Relaxed structures: HfZr3Sb2P2

In HfZr3Sb2P2, one P atom in 8 (next to 3 Hf and 3 Zr) was replaced by S, Se or Br. All runs used one cell of 32 atoms, in which the atoms and the lattice relaxed.

HfZr3Sb2P2 (P3m1), relaxed in TM (VASP):
{"group": "P3m1", "cell": {"a": 3.786, "c": 13.271}, "sites": [["Hf", "1a", 0, 0, 0.0004], ["P", "1c", "2/3", "1/3", 0.3968], ["P", "1c", "2/3", "1/3", 0.9008], ["Sb", "1a", 0, 0, 0.6484], ["Sb", "1b", "1/3", "2/3", 0.1453], ["Zr", "1a", 0, 0, 0.2935], ["Zr", "1b", "1/3", "2/3", 0.5001], ["Zr", "1b", "1/3", "2/3", 0.7965]]}

S substituting for P (next to 3 Hf and 3 Zr) in HfZr3Sb2P2 (P3m1), 1 in 8, relaxed in r2SCAN (our DFT code):
{"group": "P3m1", "cell": {"a": 7.672, "c": 13.219}, "sites": [["Hf", "1c", "2/3", "1/3", 0], ["Hf", "3d", 0.1682, 0.3363, 0.9997], ["P", "1a", 0, 0, 0.397], ["P", "3d", 0, 0.5, 0.9006], ["P", "3d", 0.5, 0, 0.3968], ["S", "1a", 0, 0, 0.9015], ["Sb", "1b", "1/3", "2/3", 0.1452], ["Sb", "1c", "2/3", "1/3", 0.649], ["Sb", "3d", 0.1663, 0.3326, 0.6489], ["Sb", "3d", 0.3325, 0.1662, 0.1447], ["Zr", "1b", "1/3", "2/3", 0.5003], ["Zr", "1b", "1/3", "2/3", 0.7965], ["Zr", "1c", "2/3", "1/3", 0.2933], ["Zr", "3d", 0.1665, 0.3329, 0.2939], ["Zr", "3d", 0.3332, 0.1666, 0.4999], ["Zr", "3d", 0.3354, 0.1677, 0.7971]]}

S substituting for P (next to 3 Hf and 3 Zr) in HfZr3Sb2P2 (P3m1), 1 in 8, relaxed in PBEsol (our DFT code):
{"group": "P3m1", "cell": {"a": 7.567, "c": 13.163}, "sites": [["Hf", "1c", "2/3", "1/3", 0.9998], ["Hf", "3d", 0.1669, 0.3337, 0.9992], ["P", "1a", 0, 0, 0.3971], ["P", "3d", 0, 0.5, 0.9001], ["P", "3d", 0.5, 0, 0.397], ["S", "1a", 0, 0, 0.9008], ["Sb", "1b", "1/3", "2/3", 0.1451], ["Sb", "1c", "2/3", "1/3", 0.6493], ["Sb", "3d", 0.1664, 0.3328, 0.6487], ["Sb", "3d", 0.3327, 0.1664, 0.1452], ["Zr", "1b", "1/3", "2/3", 0.5], ["Zr", "1b", "1/3", "2/3", 0.7967], ["Zr", "1c", "2/3", "1/3", 0.2938], ["Zr", "3d", 0.1667, 0.3334, 0.2942], ["Zr", "3d", 0.3331, 0.1666, 0.7974], ["Zr", "3d", 0.3335, 0.1668, 0.4998]]}

S substituting for P (next to 3 Hf and 3 Zr) in HfZr3Sb2P2 (P3m1), 1 in 8, relaxed in TM (VASP):
{"group": "P3m1", "cell": {"a": 7.576, "c": 13.221}, "sites": [["Hf", "1c", "2/3", "1/3", 0.9998], ["Hf", "3d", 0.1677, 0.3354, 0.9995], ["P", "1a", 0, 0, 0.3969], ["P", "3d", 0.5, 0, 0.9006], ["P", "3d", 0.5, 0, 0.3967], ["S", "1a", 0, 0, 0.9017], ["Sb", "1b", "1/3", "2/3", 0.145], ["Sb", "1c", "2/3", "1/3", 0.6491], ["Sb", "3d", 0.1664, 0.3327, 0.6489], ["Sb", "3d", 0.3326, 0.1663, 0.1446], ["Zr", "1b", "1/3", "2/3", 0.5001], ["Zr", "1b", "1/3", "2/3", 0.7969], ["Zr", "1c", "2/3", "1/3", 0.2933], ["Zr", "3d", 0.1666, 0.3331, 0.2938], ["Zr", "3d", 0.3334, 0.1667, 0.4998], ["Zr", "3d", 0.3345, 0.1673, 0.7975]]}

S substituting for P (next to 3 Hf and 3 Zr) in HfZr3Sb2P2 (P3m1), 1 in 8, relaxed in HSE06 (our DFT code):
{"group": "P3m1", "cell": {"a": 7.625, "c": 13.185}, "sites": [["Hf", "1c", "2/3", "1/3", 0.9999], ["Hf", "3d", 0.1677, 0.3355, 0.9995], ["P", "1a", 0, 0, 0.3972], ["P", "3d", 0, 0.5, 0.8996], ["P", "3d", 0.5, 0, 0.3971], ["S", "1a", 0, 0, 0.9006], ["Sb", "1b", "1/3", "2/3", 0.1459], ["Sb", "1c", "2/3", "1/3", 0.6488], ["Sb", "3d", 0.1663, 0.3326, 0.6486], ["Sb", "3d", 0.3325, 0.1663, 0.1455], ["Zr", "1b", "1/3", "2/3", 0.5001], ["Zr", "1b", "1/3", "2/3", 0.7962], ["Zr", "1c", "2/3", "1/3", 0.2939], ["Zr", "3d", 0.1665, 0.3331, 0.2944], ["Zr", "3d", 0.3333, 0.1667, 0.4998], ["Zr", "3d", 0.3347, 0.1674, 0.7969]]}

Se substituting for P (next to 3 Hf and 3 Zr) in HfZr3Sb2P2 (P3m1), 1 in 8, relaxed in r2SCAN (our DFT code):
{"group": "P3m1", "cell": {"a": 7.707, "c": 13.221}, "sites": [["Hf", "1c", "2/3", "1/3", 0.0005], ["Hf", "3d", 0.1748, 0.3496, 0.0023], ["P", "1a", 0, 0, 0.3971], ["P", "3d", 0, 0.5, 0.3968], ["P", "3d", 0.5001, 0.0002, 0.9003], ["Sb", "1b", "1/3", "2/3", 0.1495], ["Sb", "1c", "2/3", "1/3", 0.6453], ["Sb", "3d", 0.1663, 0.3326, 0.6487], ["Sb", "3d", 0.3325, 0.1663, 0.1447], ["Se", "1a", 0, 0, 0.9021], ["Zr", "1b", "1/3", "2/3", 0.5], ["Zr", "1b", "1/3", "2/3", 0.7959], ["Zr", "1c", "2/3", "1/3", 0.2935], ["Zr", "3d", 0.1653, 0.3307, 0.2945], ["Zr", "3d", 0.3315, 0.1657, 0.4993], ["Zr", "3d", 0.347, 0.1735, 0.7946]]}

Se substituting for P (next to 3 Hf and 3 Zr) in HfZr3Sb2P2 (P3m1), 1 in 8, relaxed in PBEsol (our DFT code):
{"group": "P3m1", "cell": {"a": 7.601, "c": 13.165}, "sites": [["Hf", "1c", "2/3", "1/3", 0.0002], ["Hf", "3d", 0.174, 0.348, 0.0019], ["P", "1a", 0, 0, 0.3974], ["P", "3d", 0.5, 0, 0.3968], ["P", "3d", 0.5001, 0.0003, 0.8998], ["Sb", "1b", "1/3", "2/3", 0.1498], ["Sb", "1c", "2/3", "1/3", 0.6456], ["Sb", "3d", 0.1663, 0.3327, 0.6484], ["Sb", "3d", 0.3326, 0.1663, 0.1452], ["Se", "1a", 0, 0, 0.9019], ["Zr", "1b", "1/3", "2/3", 0.4997], ["Zr", "1b", "1/3", "2/3", 0.796], ["Zr", "1c", "2/3", "1/3", 0.2939], ["Zr", "3d", 0.1655, 0.3311, 0.2948], ["Zr", "3d", 0.3321, 0.1661, 0.4992], ["Zr", "3d", 0.3448, 0.1724, 0.7948]]}

Se substituting for P (next to 3 Hf and 3 Zr) in HfZr3Sb2P2 (P3m1), 1 in 8, relaxed in TM (VASP):
{"group": "P3m1", "cell": {"a": 7.611, "c": 13.221}, "sites": [["Hf", "1c", "2/3", "1/3", 0.0002], ["Hf", "3d", 0.1747, 0.3494, 0.002], ["P", "1a", 0, 0, 0.3973], ["P", "3d", 0, 0.5, 0.3966], ["P", "3d", 0.5002, 0.0004, 0.9002], ["Sb", "1b", "1/3", "2/3", 0.1497], ["Sb", "1c", "2/3", "1/3", 0.6456], ["Sb", "3d", 0.1663, 0.3326, 0.6486], ["Sb", "3d", 0.3325, 0.1662, 0.1445], ["Se", "1a", 0, 0, 0.903], ["Zr", "1b", "1/3", "2/3", 0.4997], ["Zr", "1b", "1/3", "2/3", 0.7963], ["Zr", "1c", "2/3", "1/3", 0.2935], ["Zr", "3d", 0.1654, 0.3307, 0.2945], ["Zr", "3d", 0.3321, 0.1661, 0.4992], ["Zr", "3d", 0.3452, 0.1726, 0.795]]}

Se substituting for P (next to 3 Hf and 3 Zr) in HfZr3Sb2P2 (P3m1), 1 in 8, relaxed in HSE06 (our DFT code):
{"group": "P3m1", "cell": {"a": 7.66, "c": 13.187}, "sites": [["Hf", "1c", "2/3", "1/3", 0.0003], ["Hf", "3d", 0.1742, 0.3485, 0.0021], ["P", "1a", 0, 0, 0.3974], ["P", "3d", 0.5, 0, 0.397], ["P", "3d", 0.5001, 0.0001, 0.8995], ["Sb", "1b", "1/3", "2/3", 0.1501], ["Sb", "1c", "2/3", "1/3", 0.6453], ["Sb", "3d", 0.1663, 0.3326, 0.6484], ["Sb", "3d", 0.3326, 0.1663, 0.1455], ["Se", "1a", 0, 0, 0.9012], ["Zr", "1b", "1/3", "2/3", 0.4998], ["Zr", "1b", "1/3", "2/3", 0.7956], ["Zr", "1c", "2/3", "1/3", 0.2941], ["Zr", "3d", 0.1654, 0.3308, 0.2951], ["Zr", "3d", 0.3317, 0.1658, 0.4992], ["Zr", "3d", 0.3461, 0.173, 0.7944]]}

Br substituting for P (next to 3 Hf and 3 Zr) in HfZr3Sb2P2 (P3m1), 1 in 8, relaxed in r2SCAN (our DFT code):
{"group": "P3m1", "cell": {"a": 7.737, "c": 13.184}, "sites": [["Br", "1a", 0, 0, 0.9045], ["Hf", "1c", "2/3", "1/3", 0.0008], ["Hf", "3d", 0.1813, 0.3626, 0.0037], ["P", "1a", 0, 0, 0.3976], ["P", "3d", 0.5, 0.0001, 0.3966], ["P", "3d", 0.5003, 0.0006, 0.9], ["Sb", "1b", "1/3", "2/3", 0.1529], ["Sb", "1c", "2/3", "1/3", 0.6435], ["Sb", "3d", 0.1658, 0.3316, 0.6492], ["Sb", "3d", 0.3312, 0.1656, 0.1436], ["Zr", "1b", "1/3", "2/3", 0.4996], ["Zr", "1b", "1/3", "2/3", 0.7954], ["Zr", "1c", "2/3", "1/3", 0.2934], ["Zr", "3d", 0.1639, 0.3279, 0.2951], ["Zr", "3d", 0.3298, 0.1649, 0.4987], ["Zr", "3d", 0.3563, 0.1781, 0.7931]]}

Br substituting for P (next to 3 Hf and 3 Zr) in HfZr3Sb2P2 (P3m1), 1 in 8, relaxed in PBEsol (our DFT code):
{"group": "P3m1", "cell": {"a": 7.623, "c": 13.129}, "sites": [["Br", "1a", 0, 0, 0.9047], ["Hf", "1c", "2/3", "1/3", 0.0002], ["Hf", "3d", 0.1791, 0.3583, 0.0028], ["P", "1a", 0, 0, 0.3978], ["P", "3d", 0.5, 0.0001, 0.3966], ["P", "3d", 0.5003, 0.0007, 0.8993], ["Sb", "1b", "1/3", "2/3", 0.1523], ["Sb", "1c", "2/3", "1/3", 0.6447], ["Sb", "3d", 0.166, 0.3319, 0.6487], ["Sb", "3d", 0.3314, 0.1657, 0.1443], ["Zr", "1b", "1/3", "2/3", 0.4992], ["Zr", "1b", "1/3", "2/3", 0.7956], ["Zr", "1c", "2/3", "1/3", 0.2939], ["Zr", "3d", 0.1646, 0.3291, 0.2953], ["Zr", "3d", 0.3313, 0.1657, 0.4988], ["Zr", "3d", 0.3507, 0.1754, 0.7939]]}

Br substituting for P (next to 3 Hf and 3 Zr) in HfZr3Sb2P2 (P3m1), 1 in 8, relaxed in TM (VASP):
{"group": "P3m1", "cell": {"a": 7.636, "c": 13.186}, "sites": [["Br", "1a", 0, 0, 0.9068], ["Hf", "1c", "2/3", "1/3", 0.0001], ["Hf", "3d", 0.1808, 0.3616, 0.0033], ["P", "1a", 0, 0, 0.398], ["P", "3d", 0.5, 0.0001, 0.3963], ["P", "3d", 0.5004, 0.0009, 0.8996], ["Sb", "1b", "1/3", "2/3", 0.1532], ["Sb", "1c", "2/3", "1/3", 0.6444], ["Sb", "3d", 0.1659, 0.3318, 0.6487], ["Sb", "3d", 0.3313, 0.1656, 0.1434], ["Zr", "1b", "1/3", "2/3", 0.4991], ["Zr", "1b", "1/3", "2/3", 0.7957], ["Zr", "1c", "2/3", "1/3", 0.2933], ["Zr", "3d", 0.164, 0.3281, 0.295], ["Zr", "3d", 0.3311, 0.1656, 0.4988], ["Zr", "3d", 0.3522, 0.1761, 0.7937]]}

Br substituting for P (next to 3 Hf and 3 Zr) in HfZr3Sb2P2 (P3m1), 1 in 8, relaxed in HSE06 (our DFT code):
{"group": "P3m1", "cell": {"a": 7.689, "c": 13.146}, "sites": [["Br", "1a", 0, 0, 0.9033], ["Hf", "1c", "2/3", "1/3", 0.0006], ["Hf", "3d", 0.1802, 0.3603, 0.0033], ["P", "1a", 0, 0, 0.3979], ["P", "3d", 0.5, 0.0001, 0.3968], ["P", "3d", 0.5002, 0.0004, 0.8991], ["Sb", "1b", "1/3", "2/3", 0.1532], ["Sb", "1c", "2/3", "1/3", 0.6437], ["Sb", "3d", 0.1659, 0.3318, 0.6489], ["Sb", "3d", 0.3313, 0.1657, 0.1444], ["Zr", "1b", "1/3", "2/3", 0.4993], ["Zr", "1b", "1/3", "2/3", 0.7951], ["Zr", "1c", "2/3", "1/3", 0.2941], ["Zr", "3d", 0.164, 0.328, 0.2956], ["Zr", "3d", 0.3299, 0.1649, 0.4987], ["Zr", "3d", 0.3548, 0.1774, 0.7932]]}
